Crystal record: CsCaCO3F (P-6m2)

This crystal was derived from CsSrCO3F (P-6m2) by replacing Sr by Ca.

Method
The geometry is from r2SCAN (our DFT code, 500 eV cutoff) under symmetry constraints. Single-point runs followed with the hybrid HSE06 (VASP). Values from PBEsol (our DFT code) follow a separate relaxation.

Computing times, on virtual CPUs of a shared AMD EPYC server
Method | k-points | One run
r2SCAN (our DFT code) | 6×6×6 | 28 s on 1 CPU
PBEsol (our DFT code) | 6×6×6 | 20 s on 1 CPU
SCAN+rVV10 (VASP) | 6×6×6 | not given
r2SCAN+D4 (our DFT code) | 6×6×6 | 15 s on 1 CPU
HSE06 (VASP) | 3×3×3 | not given
PBE0 (our DFT code) | 3×3×3 | 24 s on 1 CPU
RPA@r2SCAN (VASP) | n/a | not given
HSE06+BSE (VASP) | 6×6×6 | not given
One run is the wall time to compute the 7-atom cell from scratch, at fixed geometry with those k-points, plus any analysis of its bands, orbitals and charges, which differs between methods. The time of a method with +BSE in its name includes its semilocal bands and screening, but not the run whose gap it borrows. The RPA's time for a cell covers about twenty starts of its program, on the primitive cell and several k-meshes, which count as one run.

A machine-learned potential finds that this structure, once disturbed, distorts and gains at least 33 meV per atom. The formation energy's elemental references include diamond-cubic C.

Properties
Property | r2SCAN | HSE06 | PBEsol
Band gap (eV) | 5.02 | 6.18 | 4.48
Formation energy (eV/atom) | −2.570 | n/a | −2.446
Volume per atom (Å³) | 16.15 | n/a | 15.86
Mean static permittivity | 8.8 | n/a | 10.1
Bulk modulus (GPa) | n/a | n/a | 53
Harmonic-mean electron mass (m_e) | 0.526 | n/a | 0.512

In r2SCAN the gap is direct; the valence edge is mainly O p; the conduction edge is mainly Cs s. Excitons were added by the Bethe-Salpeter equation (HSE06+BSE, in VASP), on PBEsol bands moved rigidly to the gap of HSE06. In tests, such excitons' binding energies lay up to 35% above those of published calculations. The ions are held still. In a polar crystal their screening weakens the real binding, at times severalfold if it is well under 1 eV. The equation's k-mesh and limited bands can put its refractive index 5% off, or 10% near the absorption edge. HSE06's gap is often 1 to 3 eV too narrow in a wide-gap crystal, and about 1 eV in a thin film, which puts the excitons too low by as much, and an index up to 15% too high. In HSE06+BSE, the lowest direct exciton's binding energy is 1.83 eV and the mean refractive index at 589 nm is 1.70. The binding energy counts from the smallest direct gap, and that exciton is dark or weak. The cohesive energies that follow leave out zero-point motion and spin-orbit coupling. Auxiliary-field quantum Monte Carlo (AFQMC, in our DFT code with VASP) gives a cohesive energy of 5.30 ± 0.08 eV/atom at the r2SCAN geometry, while PBEsol gives 5.68, r2SCAN gives 5.36, Hartree-Fock gives 3.55 and the RPA on Hartree-Fock's orbitals gives 4.97.

Experiment
A sample of this composition has been made, with a cell that fits P-62m (quoted by Zhuravlev et al., 2022).

Stability
At 0 K, r2SCAN finds it unstable, with imaginary vibration at the zone centre (down to 100i cm⁻¹). The RPA's numerical error is about 5 meV per atom in a crystal with a clear gap and 15 in one without, or at times three times that, so it doesn't resolve smaller differences. In RPA@r2SCAN (VASP), at the r2SCAN geometry, this crystal's formation energy from the elements is −2.558 eV/atom.

Structure
The crystal is hexagonal (P-6m2). Its primitive cell in extended XYZ format, in Å:
7
Lattice="0 -4.5169 2.6078 0 4.5169 2.6078 -4.7988 0 0" pbc="T T T"
C -2.399 -1.506 2.608
O -2.399 -2.79 2.608
O -2.399 -0.864 1.496
O -2.399 -0.864 3.72
F 0 1.506 2.608
Ca -2.399 1.506 2.608
Cs 0 0 0